Relaxed structures: Ti2Mo2S5Se3

One point defect at a time was put into Ti2Mo2S5Se3: S vacancy (site 4 of 5); Se vacancy (site 1 of 3); Mo vacancy (next to 3 S and 3 Se). The perfect cell has 36 atoms. Its lattice was held, and the atoms relaxed.

Ti2Mo2S5Se3 (P3m1), relaxed in rev-vdW-DF2 (VASP):
{"group": "P3m1", "cell": {"a": 3.29, "c": 24.821}, "sites": [["Mo", "1b", "1/3", "2/3", 0.1261], ["Mo", "1b", "1/3", "2/3", 0.6202], ["S", "1a", 0, 0, 0.0644], ["S", "1a", 0, 0, 0.1876], ["S", "1a", 0, 0, 0.5594], ["S", "1b", "1/3", "2/3", 0.4395], ["S", "1b", "1/3", "2/3", 0.8117], ["Se", "1a", 0, 0, 0.6885], ["Se", "1b", "1/3", "2/3", 0.3115], ["Se", "1b", "1/3", "2/3", 0.9397], ["Ti", "1a", 0, 0, 0.3809], ["Ti", "1a", 0, 0, 0.8706]]}

A neutral S vacancy (site 4 of 5) in Ti2Mo2S5Se3 (P3m1), 36-atom cell, relaxed in r2SCAN+D3(BJ) (VASP):
{"group": "P31m", "cell": {"a": 5.706, "c": 24.839}, "sites": [["Mo", "3c", 0, 0.6539, 0.8743], ["Mo", "3c", 0, 0.6667, 0.3795], ["S", "1a", 0, 0, 0.4397], ["S", "1a", 0, 0, 0.8195], ["S", "2b", "1/3", "2/3", 0.4397], ["S", "2b", "1/3", "2/3", 0.8118], ["S", "2b", "1/3", "2/3", 0.9353], ["S", "3c", 0, 0.666, 0.5615], ["S", "3c", 0, 0.6665, 0.1868], ["Se", "1a", 0, 0, 0.3121], ["Se", "2b", "1/3", "2/3", 0.3121], ["Se", "3c", 0, 0.6672, 0.0601], ["Se", "3c", 0, 0.6677, 0.6881], ["Ti", "1a", 0, 0, 0.1284], ["Ti", "1a", 0, 0, 0.6192], ["Ti", "2b", "1/3", "2/3", 0.1282], ["Ti", "2b", "1/3", "2/3", 0.6202]]}

A neutral S vacancy (site 4 of 5) in Ti2Mo2S5Se3 (P3m1), 36-atom cell, relaxed in rev-vdW-DF2 (VASP):
{"group": "P31m", "cell": {"a": 5.698, "c": 24.821}, "sites": [["Mo", "3c", 0, 0.6544, 0.8736], ["Mo", "3c", 0, 0.6667, 0.3799], ["S", "1a", 0, 0, 0.4407], ["S", "1a", 0, 0, 0.8179], ["S", "2b", "1/3", "2/3", 0.4407], ["S", "2b", "1/3", "2/3", 0.8106], ["S", "2b", "1/3", "2/3", 0.9354], ["S", "3c", 0, 0.6654, 0.5611], ["S", "3c", 0, 0.6665, 0.1876], ["Se", "1a", 0, 0, 0.3115], ["Se", "2b", "1/3", "2/3", 0.3115], ["Se", "3c", 0, 0.6671, 0.0595], ["Se", "3c", 0, 0.6683, 0.689], ["Ti", "1a", 0, 0, 0.1289], ["Ti", "1a", 0, 0, 0.6185], ["Ti", "2b", "1/3", "2/3", 0.1287], ["Ti", "2b", "1/3", "2/3", 0.6204]]}

A neutral Se vacancy (site 1 of 3) in Ti2Mo2S5Se3 (P3m1), 36-atom cell, relaxed in r2SCAN+D3(BJ) (VASP):
{"group": "P31m", "cell": {"a": 5.706, "c": 24.839}, "sites": [["Mo", "3c", 0, 0.6637, 0.3795], ["Mo", "3c", 0, 0.6667, 0.8741], ["S", "1a", 0, 0, 0.4365], ["S", "1a", 0, 0, 0.8131], ["S", "1a", 0, 0, 0.9351], ["S", "2b", "1/3", "2/3", 0.4403], ["S", "2b", "1/3", "2/3", 0.8131], ["S", "2b", "1/3", "2/3", 0.9351], ["S", "3c", 0, 0.6667, 0.1886], ["S", "3c", 0, 0.6668, 0.5607], ["Se", "2b", "1/3", "2/3", 0.3117], ["Se", "3c", 0, 0.6666, 0.6873], ["Se", "3c", 0, 0.667, 0.0619], ["Ti", "1a", 0, 0, 0.1304], ["Ti", "1a", 0, 0, 0.6193], ["Ti", "2b", "1/3", "2/3", 0.1297], ["Ti", "2b", "1/3", "2/3", 0.6191]]}

A neutral Se vacancy (site 1 of 3) in Ti2Mo2S5Se3 (P3m1), 36-atom cell, relaxed in rev-vdW-DF2 (VASP):
{"group": "P31m", "cell": {"a": 5.698, "c": 24.821}, "sites": [["Mo", "3c", 0, 0.6638, 0.3795], ["Mo", "3c", 0, 0.6667, 0.874], ["S", "1a", 0, 0, 0.4374], ["S", "1a", 0, 0, 0.8125], ["S", "1a", 0, 0, 0.9357], ["S", "2b", "1/3", "2/3", 0.4409], ["S", "2b", "1/3", "2/3", 0.8125], ["S", "2b", "1/3", "2/3", 0.9357], ["S", "3c", 0, 0.6657, 0.1891], ["S", "3c", 0, 0.6668, 0.5602], ["Se", "2b", "1/3", "2/3", 0.3108], ["Se", "3c", 0, 0.6666, 0.6882], ["Se", "3c", 0, 0.668, 0.061], ["Ti", "1a", 0, 0, 0.1317], ["Ti", "1a", 0, 0, 0.6191], ["Ti", "2b", "1/3", "2/3", 0.1294], ["Ti", "2b", "1/3", "2/3", 0.6188]]}

A neutral Mo vacancy (next to 3 S and 3 Se) in Ti2Mo2S5Se3 (P3m1), 36-atom cell, relaxed in r2SCAN+D3(BJ) (VASP):
{"group": "P31m", "cell": {"a": 5.706, "c": 24.839}, "sites": [["Mo", "1a", 0, 0, 0.8733], ["Mo", "2b", "1/3", "2/3", 0.3875], ["Mo", "2b", "1/3", "2/3", 0.8733], ["S", "1a", 0, 0, 0.1875], ["S", "1a", 0, 0, 0.5601], ["S", "2b", "1/3", "2/3", 0.1868], ["S", "2b", "1/3", "2/3", 0.56], ["S", "3c", 0, 0.3333, 0.9343], ["S", "3c", 0, 0.3333, 0.8123], ["S", "3c", 0, 0.3354, 0.4401], ["Se", "1a", 0, 0, 0.0605], ["Se", "1a", 0, 0, 0.6866], ["Se", "2b", "1/3", "2/3", 0.0604], ["Se", "2b", "1/3", "2/3", 0.6866], ["Se", "3c", 0, 0.3744, 0.314], ["Ti", "3c", 0, 0.333, 0.1286], ["Ti", "3c", 0, 0.3333, 0.6185]]}

A neutral Mo vacancy (next to 3 S and 3 Se) in Ti2Mo2S5Se3 (P3m1), 36-atom cell, relaxed in rev-vdW-DF2 (VASP):
{"group": "P31m", "cell": {"a": 5.698, "c": 24.821}, "sites": [["Mo", "1a", 0, 0, 0.8732], ["Mo", "2b", "1/3", "2/3", 0.3874], ["Mo", "2b", "1/3", "2/3", 0.8732], ["S", "1a", 0, 0, 0.1885], ["S", "1a", 0, 0, 0.5589], ["S", "2b", "1/3", "2/3", 0.1879], ["S", "2b", "1/3", "2/3", 0.5588], ["S", "3c", 0, 0.3333, 0.9348], ["S", "3c", 0, 0.3334, 0.8116], ["S", "3c", 0, 0.3338, 0.4409], ["Se", "1a", 0, 0, 0.0601], ["Se", "1a", 0, 0, 0.6868], ["Se", "2b", "1/3", "2/3", 0.0599], ["Se", "2b", "1/3", "2/3", 0.6868], ["Se", "3c", 0, 0.3552, 0.314], ["Ti", "3c", 0, 0.3332, 0.1293], ["Ti", "3c", 0, 0.3333, 0.6177]]}
